Relaxed structures: Cu2HgSiS2Te2

In Cu2HgSiS2Te2, one S atom in 8 was replaced by Br or Bi. All runs used one cell of 32 atoms, in which the atoms and the lattice relaxed.

Br substituting for S in Cu2HgSiS2Te2 (C2), 1 in 8, relaxed in r2SCAN:
32
Lattice="-2.5959 5.9895 5.3451 -2.6033 -5.9339 5.2796 12.2716 0.0095 -0.1023" pbc="T T T"
Cu 2.266 -0.069 1.589
Br 6.443 -1.469 1.991
S 0.53 1.354 2.151
Si 4.673 -2.793 2.596
Si -1.282 0.292 2.678
S 9.298 1.578 3.024
S 2.935 -1.649 3.126
Cu 1.164 -3.03 3.728
Cu 1.217 2.906 3.699
Cu 7.747 0.555 4.188
Te 5.668 -4.16 4.465
Te -0.551 -1.238 4.554
Te 5.553 1.741 4.556
Te -0.447 4.686 4.626
Hg 9.661 -3.019 5.198
Hg 3.495 -0.087 5.245
Hg -2.602 3.032 5.432
Te 7.642 -1.207 5.994
Te 1.407 1.696 6.023
Te 7.565 4.825 6.006
Te 1.405 -4.221 6.069
Cu 6.341 2.752 6.746
Cu 5.784 -2.9 6.752
Cu -0.358 -0.002 6.873
S 4.028 -1.561 7.423
S -2.103 1.4 7.509
Si 2.246 -2.701 7.896
Si -3.854 0.244 8.029
S 0.392 -1.677 8.325
S 6.618 1.35 8.45
Cu 4.75 0.02 8.929
Hg 0.653 0.356 9.881

Br substituting for S in Cu2HgSiS2Te2 (C2), 1 in 8, relaxed in PBEsol:
32
Lattice="-2.562 5.9019 5.302 -2.5919 -5.8591 5.2395 12.1421 0.0327 -0.1127" pbc="T T T"
Cu 2.236 -0.083 1.578
Br 6.493 -1.455 1.977
S 0.551 1.349 2.117
Si 4.645 -2.753 2.577
Si -1.262 0.273 2.649
S 9.172 1.573 2.998
S 2.899 -1.601 3.114
Cu 1.18 -3 3.693
Cu 1.206 2.865 3.659
Cu 7.628 0.496 4.088
Te 5.633 -4.111 4.455
Te -0.518 -1.233 4.539
Te 5.502 1.733 4.546
Te -0.431 4.63 4.586
Hg -2.577 -3.01 5.241
Hg 3.465 -0.088 5.199
Hg -2.553 2.954 5.352
Te 7.548 -1.2 5.925
Te 7.495 4.726 5.941
Te 1.362 -4.181 6.014
Te 1.38 1.668 5.955
Cu 5.713 -2.853 6.707
Cu -0.362 -0.007 6.836
Cu 6.017 2.852 6.761
S 4 -1.514 7.351
S -2.064 1.407 7.425
Si 2.212 -2.662 7.833
Si -3.838 0.265 7.947
S 0.346 -1.646 8.27
S 6.487 1.385 8.366
Cu 4.72 0.008 8.862
Hg 0.66 0.379 9.776

Br substituting for S in Cu2HgSiS2Te2 (C2), 1 in 8, relaxed in HSE06:
32
Lattice="-2.5946 5.9636 5.3203 -2.6325 -5.9721 5.3119 12.4002 0.0411 -0.0719" pbc="T T T"
Cu 2.299 -0.072 1.604
Br 6.467 -1.536 2.037
S 0.502 1.343 2.117
Si 4.677 -2.825 2.627
Si -1.294 0.279 2.674
S 9.447 1.601 3.09
S 2.988 -1.651 3.177
Cu 1.181 -3.055 3.726
Cu 1.267 2.899 3.672
Cu 7.838 0.536 4.187
Te 5.674 -4.202 4.481
Te -0.554 -1.264 4.532
Te 5.612 1.726 4.527
Te -0.416 4.691 4.576
Hg -2.611 -3.014 5.344
Hg 3.542 -0.061 5.305
Hg -2.536 3.075 5.467
Te 7.716 -1.216 6.03
Te 1.409 1.68 6.026
Te 7.684 4.827 6.013
Te 1.404 -4.228 6.103
Cu 6.457 2.726 6.733
Cu 5.86 -2.951 6.793
Cu -0.348 -0.066 6.863
S 4.054 -1.603 7.428
S -2.14 1.343 7.469
Si 2.294 -2.73 7.933
Si -3.883 0.195 8.021
S 0.456 -1.68 8.392
S 6.743 1.343 8.489
Cu 4.842 -0.004 8.943
Hg 0.714 0.271 10.044

Bi substituting for S in Cu2HgSiS2Te2 (C2), 1 in 8, relaxed in r2SCAN:
32
Lattice="-2.5671 5.8273 5.2074 -2.6093 -5.8828 5.2483 12.5285 0.0445 0.0504" pbc="T T T"
Cu 2.347 -0.008 1.634
S 0.527 1.349 2.097
Bi 7.093 -1.509 2.247
Si 4.778 -2.678 2.651
Si 11.233 0.321 2.654
S 9.524 1.574 3.137
S 2.959 -1.598 3.173
Cu 1.377 2.858 3.628
Cu 1.198 -2.99 3.664
Cu 7.813 0.36 3.958
Te 5.675 -4.167 4.509
Te -0.569 -1.276 4.477
Te 5.692 1.65 4.485
Te -0.339 4.597 4.519
Hg 9.881 -2.942 5.309
Hg 3.577 -0.069 5.259
Hg -2.444 2.959 5.327
Hg 3.671 5.763 5.261
Te 1.467 1.625 5.949
Te 7.908 4.673 5.911
Te 1.489 -4.182 5.966
Te 7.81 -1.2 6.02
Cu 6.43 2.682 6.686
Cu 5.974 -2.922 6.767
Cu -0.292 -0.079 6.781
S -2.079 1.288 7.342
S 4.16 -1.581 7.373
Si 2.321 -2.671 7.816
Si -3.854 0.158 7.895
S 0.51 -1.597 8.312
S 6.861 1.296 8.411
Cu 4.943 0.014 8.874

Bi substituting for S in Cu2HgSiS2Te2 (C2), 1 in 8, relaxed in PBEsol:
32
Lattice="-2.5389 5.7668 5.1582 -2.5843 -5.8172 5.192 12.4379 0.0479 0.0688" pbc="T T T"
Cu 2.314 -0.019 1.641
S 0.551 1.354 2.07
Bi 7.076 -1.474 2.229
Si 4.749 -2.626 2.614
Si 11.157 0.33 2.652
S 9.448 1.603 3.124
S 2.912 -1.573 3.163
Cu 1.19 -2.97 3.635
Cu 1.372 2.815 3.6
Cu 7.783 0.38 3.936
Te 5.656 -4.116 4.477
Te -0.55 -1.269 4.455
Te 5.655 1.617 4.46
Te -0.311 4.545 4.502
Hg 3.55 -0.09 5.218
Hg 3.636 5.717 5.184
Hg 9.811 -2.928 5.261
Hg -2.42 2.911 5.276
Te 1.465 -4.15 5.911
Te 1.449 1.598 5.889
Te 7.855 4.635 5.855
Te 7.754 -1.184 5.953
Cu 6.424 2.649 6.624
Cu 5.939 -2.879 6.71
Cu -0.291 -0.087 6.735
S 4.176 -1.541 7.305
S -2.028 1.289 7.264
Si 2.323 -2.63 7.751
Si -3.812 0.156 7.819
S 0.486 -1.57 8.254
S 6.796 1.295 8.345
Cu 4.926 0.025 8.786

Bi substituting for S in Cu2HgSiS2Te2 (C2), 1 in 8, relaxed in HSE06:
32
Lattice="-2.5652 5.823 5.1966 -2.6153 -5.8902 5.2468 12.6396 0.0527 0.1004" pbc="T T T"
Hg 6.299 0.018 0.102
Cu 2.374 -0.013 1.65
S 0.5 1.347 2.068
Bi 7.136 -1.51 2.249
Si 4.843 -2.688 2.664
Si 11.347 0.315 2.702
S 3.042 -1.606 3.209
S 9.654 1.567 3.195
Cu 1.412 2.85 3.626
Cu 1.23 -2.995 3.667
Cu 7.904 0.362 3.995
Te 5.736 -4.16 4.518
Te -0.556 -1.272 4.47
Te 5.738 1.641 4.501
Te -0.334 4.595 4.5
Hg 9.996 -2.919 5.332
Hg 3.611 -0.068 5.282
Hg -2.452 2.976 5.292
Te 1.514 -4.175 5.997
Te 1.509 1.622 5.968
Te 8.007 4.67 5.966
Te 7.917 -1.205 6.063
Cu 6.523 2.666 6.727
Cu 6.049 -2.926 6.795
Cu -0.26 -0.095 6.805
S -2.103 1.282 7.307
S 4.178 -1.596 7.379
Si 2.361 -2.69 7.849
Si -3.85 0.14 7.878
S 0.582 -1.602 8.369
S 6.994 1.285 8.468
Cu 5.02 0.004 8.905
